Crystal record: La2Ni4InPb (Pmm2)

This crystal was modelled from LaNi2In (Pmma) by making a 1 + 1 superlattice of In and Pb (100) planes.

The geometry is from r2SCAN (VASP, 450 eV cutoff) under symmetry constraints. Values from PBEsol (VASP) and the machine-learned potential PET-OMat-S follow a separate relaxation.

Computing times, on virtual CPUs of a shared AMD EPYC server
Method | k-points | One run
r2SCAN (VASP) | 10×8×6 | 5.1 min on 16 CPUs
PBEsol (VASP) | 10×8×6 | 2.6 min on 8 CPUs
PET-OMat-S | n/a | under 1 s on 1 CPU
One run is the wall time to compute the 8-atom cell from scratch, at fixed geometry with those k-points, plus any analysis of its bands, orbitals and charges, which differs between methods.

The properties listed below are for a state with no moment on Ni. The density of states is a broadened average over interpolated bands, and can be 20% or more from the value at the Fermi level itself.

The crystal is orthorhombic (Pmm2). Its primitive cell in JSON:
{"lattice_angstrom": [[-4.1073, 0.0, 0.0], [0.0, 0.0, -5.3174], [0.0, -7.2771, 0.0]], "species": ["Ni", "Ni", "Ni", "Ni", "Pb", "In", "La", "La"], "fractional": [[0.5, 0.497, 0.9951], [0.5, 0.003, 0.9951], [0.0, 0.25, 0.0977], [0.0, 0.75, 0.9017], [0.5, 0.25, 0.3331], [0.5, 0.75, 0.6774], [0.0, 0.25, 0.7289], [0.0, 0.75, 0.271]]}

Formation energy (eV/atom): r2SCAN gives −0.411, PBEsol gives −0.403, PET-OMat-S gives −0.399
Volume per atom (Å³): r2SCAN gives 19.87, PBEsol gives 19.19, PET-OMat-S gives 19.95
Bulk modulus (GPa): PET-OMat-S gives 73
Density of states within 0.4 eV of E_F (states/eV per atom): r2SCAN gives 0.69, PBEsol gives 0.70

It has no band gap in r2SCAN. r2SCAN in the program GPAW has no result, as it didn't converge within the allowed steps. PBEsol in the program GPAW has no result, as it didn't converge within the allowed steps.

At 0 K, PET-OMat-S finds no imaginary vibration in a supercell of 32 atoms.